Relaxed structures: AlGa3N2As2

In AlGa3N2As2, every As atom was replaced by P or Sb. Each began in the structure of AlGa3N2As2, and the atoms and the lattice relaxed within its symmetry.

AlGa3N2As2 (P3m1), relaxed in r2SCAN-L (VASP):
{"group": "P3m1", "cell": {"a": 3.61, "c": 11.946}, "sites": [["Al", "1b", "1/3", "2/3", 0.0005], ["As", "1b", "1/3", "2/3", 0.2044], ["As", "1c", "2/3", "1/3", 0.9138], ["Ga", "1b", "1/3", "2/3", 0.5027], ["Ga", "1c", "2/3", "1/3", 0.2957], ["Ga", "1c", "2/3", "1/3", 0.708], ["N", "1b", "1/3", "2/3", 0.6654], ["N", "1c", "2/3", "1/3", 0.4594]]}

AlGa3N2As2 (P3m1), relaxed in LDA (SIESTA):
{"group": "P3m1", "cell": {"a": 3.566, "c": 11.922}, "sites": [["Al", "1b", "1/3", "2/3", 0.0015], ["As", "1b", "1/3", "2/3", 0.2046], ["As", "1c", "2/3", "1/3", 0.9121], ["Ga", "1b", "1/3", "2/3", 0.5027], ["Ga", "1c", "2/3", "1/3", 0.2969], ["Ga", "1c", "2/3", "1/3", 0.707], ["N", "1b", "1/3", "2/3", 0.6652], ["N", "1c", "2/3", "1/3", 0.46]]}

AlGa3N2P2 (P3m1), relaxed in r2SCAN (our DFT code):
{"group": "P3m1", "cell": {"a": 3.521, "c": 11.638}, "sites": [["Al", "1b", "1/3", "2/3", 0.0009], ["Ga", "1b", "1/3", "2/3", 0.5018], ["Ga", "1c", "2/3", "1/3", 0.2874], ["Ga", "1c", "2/3", "1/3", 0.7152], ["N", "1b", "1/3", "2/3", 0.6684], ["N", "1c", "2/3", "1/3", 0.4557], ["P", "1b", "1/3", "2/3", 0.2032], ["P", "1c", "2/3", "1/3", 0.9174]]}

AlGa3N2P2 (P3m1), relaxed in r2SCAN-L (VASP):
{"group": "P3m1", "cell": {"a": 3.529, "c": 11.654}, "sites": [["Al", "1b", "1/3", "2/3", 0.0005], ["Ga", "1b", "1/3", "2/3", 0.5022], ["Ga", "1c", "2/3", "1/3", 0.2866], ["Ga", "1c", "2/3", "1/3", 0.7162], ["N", "1b", "1/3", "2/3", 0.6691], ["N", "1c", "2/3", "1/3", 0.4554], ["P", "1b", "1/3", "2/3", 0.202], ["P", "1c", "2/3", "1/3", 0.9182]]}

AlGa3N2P2 (P3m1), relaxed in HSE06 (our DFT code):
{"group": "P3m1", "cell": {"a": 3.519, "c": 11.643}, "sites": [["Al", "1b", "1/3", "2/3", 0.001], ["Ga", "1b", "1/3", "2/3", 0.5019], ["Ga", "1c", "2/3", "1/3", 0.2877], ["Ga", "1c", "2/3", "1/3", 0.7148], ["N", "1b", "1/3", "2/3", 0.6683], ["N", "1c", "2/3", "1/3", 0.456], ["P", "1b", "1/3", "2/3", 0.203], ["P", "1c", "2/3", "1/3", 0.9173]]}

AlGa3N2P2 (P3m1), relaxed in LDA (SIESTA):
{"group": "P3m1", "cell": {"a": 3.492, "c": 11.617}, "sites": [["Al", "1b", "1/3", "2/3", 0.0013], ["Ga", "1b", "1/3", "2/3", 0.5017], ["Ga", "1c", "2/3", "1/3", 0.2882], ["Ga", "1c", "2/3", "1/3", 0.7148], ["N", "1b", "1/3", "2/3", 0.6685], ["N", "1c", "2/3", "1/3", 0.4563], ["P", "1b", "1/3", "2/3", 0.2026], ["P", "1c", "2/3", "1/3", 0.9166]]}

AlGa3N2Sb2 (P3m1), unstable to distortion according to a learned potential, relaxed in r2SCAN (our DFT code):
{"group": "P3m1", "cell": {"a": 3.144, "c": 17.794}, "sites": [["Al", "1b", "1/3", "2/3", 0.0324], ["Ga", "1b", "1/3", "2/3", 0.5261], ["Ga", "1c", "2/3", "1/3", 0.3777], ["Ga", "1c", "2/3", "1/3", 0.6739], ["N", "1b", "1/3", "2/3", 0.636], ["N", "1c", "2/3", "1/3", 0.4899], ["Sb", "1b", "1/3", "2/3", 0.1879], ["Sb", "1c", "2/3", "1/3", 0.8261]]}

AlGa3N2Sb2 (P3m1), unstable to distortion according to a learned potential, relaxed in PBEsol (our DFT code):
{"group": "P3m1", "cell": {"a": 3.149, "c": 16.516}, "sites": [["Al", "1b", "1/3", "2/3", 0.0191], ["Ga", "1b", "1/3", "2/3", 0.5228], ["Ga", "1c", "2/3", "1/3", 0.3624], ["Ga", "1c", "2/3", "1/3", 0.682], ["N", "1b", "1/3", "2/3", 0.6418], ["N", "1c", "2/3", "1/3", 0.4844], ["Sb", "1b", "1/3", "2/3", 0.1904], ["Sb", "1c", "2/3", "1/3", 0.8472]]}

AlGa3N2Sb2 (P3m1), unstable to distortion according to a learned potential, relaxed in r2SCAN-L (VASP):
{"group": "P3m1", "cell": {"a": 3.159, "c": 17.88}, "sites": [["Al", "1b", "1/3", "2/3", 0.0342], ["Ga", "1b", "1/3", "2/3", 0.5259], ["Ga", "1c", "2/3", "1/3", 0.3773], ["Ga", "1c", "2/3", "1/3", 0.6735], ["N", "1b", "1/3", "2/3", 0.6355], ["N", "1c", "2/3", "1/3", 0.4896], ["Sb", "1b", "1/3", "2/3", 0.1889], ["Sb", "1c", "2/3", "1/3", 0.8251]]}

AlGa3N2Sb2 (P3m1), unstable to distortion according to a learned potential, relaxed in HSE06 (our DFT code):
{"group": "P3m1", "cell": {"a": 3.149, "c": 17.043}, "sites": [["Al", "1b", "1/3", "2/3", 0.0254], ["Ga", "1b", "1/3", "2/3", 0.5242], ["Ga", "1c", "2/3", "1/3", 0.3691], ["Ga", "1c", "2/3", "1/3", 0.6782], ["N", "1b", "1/3", "2/3", 0.6393], ["N", "1c", "2/3", "1/3", 0.4867], ["Sb", "1b", "1/3", "2/3", 0.1892], ["Sb", "1c", "2/3", "1/3", 0.838]]}

AlGa3N2Sb2 (P3m1), unstable to distortion according to a learned potential, relaxed in LDA (SIESTA):
{"group": "P3m1", "cell": {"a": 3.14, "c": 16.527}, "sites": [["Al", "1b", "1/3", "2/3", 0.0213], ["Ga", "1b", "1/3", "2/3", 0.5229], ["Ga", "1c", "2/3", "1/3", 0.363], ["Ga", "1c", "2/3", "1/3", 0.681], ["N", "1b", "1/3", "2/3", 0.641], ["N", "1c", "2/3", "1/3", 0.4847], ["Sb", "1b", "1/3", "2/3", 0.1914], ["Sb", "1c", "2/3", "1/3", 0.8447]]}

AlGa3N2P2 (P3m1), held on the lattice of AlGa3N2As2, relaxed in r2SCAN (our DFT code):
{"group": "P3m1", "cell": {"a": 3.596, "c": 11.919}, "sites": [["Al", "1b", "1/3", "2/3", 0.0006], ["Ga", "1b", "1/3", "2/3", 0.5023], ["Ga", "1c", "2/3", "1/3", 0.2873], ["Ga", "1c", "2/3", "1/3", 0.7156], ["N", "1b", "1/3", "2/3", 0.6673], ["N", "1c", "2/3", "1/3", 0.4542], ["P", "1b", "1/3", "2/3", 0.204], ["P", "1c", "2/3", "1/3", 0.9188]]}

AlGa3N2P2 (P3m1), held on the lattice of AlGa3N2As2, relaxed in PBEsol (our DFT code):
{"group": "P3m1", "cell": {"a": 3.578, "c": 11.975}, "sites": [["Al", "1b", "1/3", "2/3", 0.0012], ["Ga", "1b", "1/3", "2/3", 0.5023], ["Ga", "1c", "2/3", "1/3", 0.2883], ["Ga", "1c", "2/3", "1/3", 0.7152], ["N", "1b", "1/3", "2/3", 0.6671], ["N", "1c", "2/3", "1/3", 0.4544], ["P", "1b", "1/3", "2/3", 0.2038], ["P", "1c", "2/3", "1/3", 0.9177]]}

AlGa3N2P2 (P3m1), held on the lattice of AlGa3N2As2, relaxed in r2SCAN-L (VASP):
{"group": "P3m1", "cell": {"a": 3.61, "c": 11.945}, "sites": [["Al", "1b", "1/3", "2/3", 0.0005], ["Ga", "1b", "1/3", "2/3", 0.5023], ["Ga", "1c", "2/3", "1/3", 0.2858], ["Ga", "1c", "2/3", "1/3", 0.7165], ["N", "1b", "1/3", "2/3", 0.6681], ["N", "1c", "2/3", "1/3", 0.4536], ["P", "1b", "1/3", "2/3", 0.203], ["P", "1c", "2/3", "1/3", 0.9202]]}

AlGa3N2P2 (P3m1), held on the lattice of AlGa3N2As2, relaxed in HSE06 (our DFT code):
{"group": "P3m1", "cell": {"a": 3.595, "c": 11.917}, "sites": [["Al", "1b", "1/3", "2/3", 0.0008], ["Ga", "1b", "1/3", "2/3", 0.5023], ["Ga", "1c", "2/3", "1/3", 0.2873], ["Ga", "1c", "2/3", "1/3", 0.7153], ["N", "1b", "1/3", "2/3", 0.6672], ["N", "1c", "2/3", "1/3", 0.4545], ["P", "1b", "1/3", "2/3", 0.204], ["P", "1c", "2/3", "1/3", 0.9187]]}

AlGa3N2P2 (P3m1), held on the lattice of AlGa3N2As2, relaxed in LDA (SIESTA):
{"group": "P3m1", "cell": {"a": 3.566, "c": 11.921}, "sites": [["Al", "1b", "1/3", "2/3", 0.001], ["Ga", "1b", "1/3", "2/3", 0.5022], ["Ga", "1c", "2/3", "1/3", 0.2881], ["Ga", "1c", "2/3", "1/3", 0.7152], ["N", "1b", "1/3", "2/3", 0.6673], ["N", "1c", "2/3", "1/3", 0.4546], ["P", "1b", "1/3", "2/3", 0.2035], ["P", "1c", "2/3", "1/3", 0.9181]]}
